Relaxed structures: Lu2CdS4

One point defect at a time was put into Lu2CdS4: Cd vacancy; Lu vacancy. The perfect cell has 28 atoms. Its lattice was held, and the atoms relaxed.

A neutral Cd vacancy in Lu2CdS4 (Fd-3m), 28-atom cell, relaxed in r2SCAN (VASP):
{"group": "P-4m2", "cell": {"a": 7.832, "c": 11.076}, "sites": [["Cd", "1c", 0.5, 0.5, 0.5], ["Cd", "2g", 0, 0.5, 0.2468], ["Lu", "4j", 0, 0.2497, 0.6285], ["Lu", "4k", 0.2449, 0.5, 0.8752], ["S", "4j", 0, 0.2352, 0.384], ["S", "4j", 0, 0.2704, 0.865], ["S", "4k", 0.2347, 0.5, 0.6319], ["S", "4k", 0.2687, 0.5, 0.1181]]}

A neutral Cd vacancy in Lu2CdS4 (Fd-3m), 28-atom cell, relaxed in PBE (GPAW):
{"group": "P-4m2", "cell": {"a": 7.863, "c": 11.119}, "sites": [["Cd", "1c", 0.5, 0.5, 0.5], ["Cd", "2g", 0, 0.5, 0.2466], ["Lu", "4j", 0, 0.2499, 0.6282], ["Lu", "4k", 0.2444, 0.5, 0.875], ["S", "4j", 0, 0.2349, 0.3839], ["S", "4j", 0, 0.2711, 0.8639], ["S", "4k", 0.2347, 0.5, 0.6317], ["S", "4k", 0.2688, 0.5, 0.1179]]}

A neutral Lu vacancy in Lu2CdS4 (Fd-3m), 28-atom cell, spin-polarized, relaxed in r2SCAN (VASP):
{"group": "P2/m", "cell": {"a": 7.832, "b": 7.832, "c": 11.076, "beta": 90.0}, "sites": [["Cd", "2m", 0.2415, 0, 0.3698], ["Cd", "2n", 0.2541, 0.5, 0.1324], ["Lu", "1d", 0.5, 0, 0], ["Lu", "1f", 0, 0.5, 0.5], ["Lu", "1h", 0.5, 0.5, 0.5], ["Lu", "4o", 0.2427, 0.2442, 0.7491], ["S", "2m", 0.015, 0, 0.7664], ["S", "2m", 0.482, 0, 0.7565], ["S", "2n", 0.0143, 0.5, 0.7414], ["S", "2n", 0.4765, 0.5, 0.7401], ["S", "4o", 0.2497, 0.2661, 0.5066], ["S", "4o", 0.2744, 0.2479, 0.9899]]}

A neutral Lu vacancy in Lu2CdS4 (Fd-3m), 28-atom cell, spin-polarized, relaxed in PBE (GPAW):
{"group": "P2/m", "cell": {"a": 7.863, "b": 7.863, "c": 11.119, "beta": 90.0}, "sites": [["Cd", "2m", 0.2414, 0, 0.3705], ["Cd", "2n", 0.2558, 0.5, 0.1298], ["Lu", "1d", 0.5, 0, 0], ["Lu", "1f", 0, 0.5, 0.5], ["Lu", "1h", 0.5, 0.5, 0.5], ["Lu", "4o", 0.2429, 0.2446, 0.7499], ["S", "2m", 0.0158, 0, 0.7643], ["S", "2m", 0.4822, 0, 0.7564], ["S", "2n", 0.0134, 0.5, 0.7418], ["S", "2n", 0.4771, 0.5, 0.7395], ["S", "4o", 0.2496, 0.2665, 0.507], ["S", "4o", 0.2746, 0.2473, 0.9892]]}
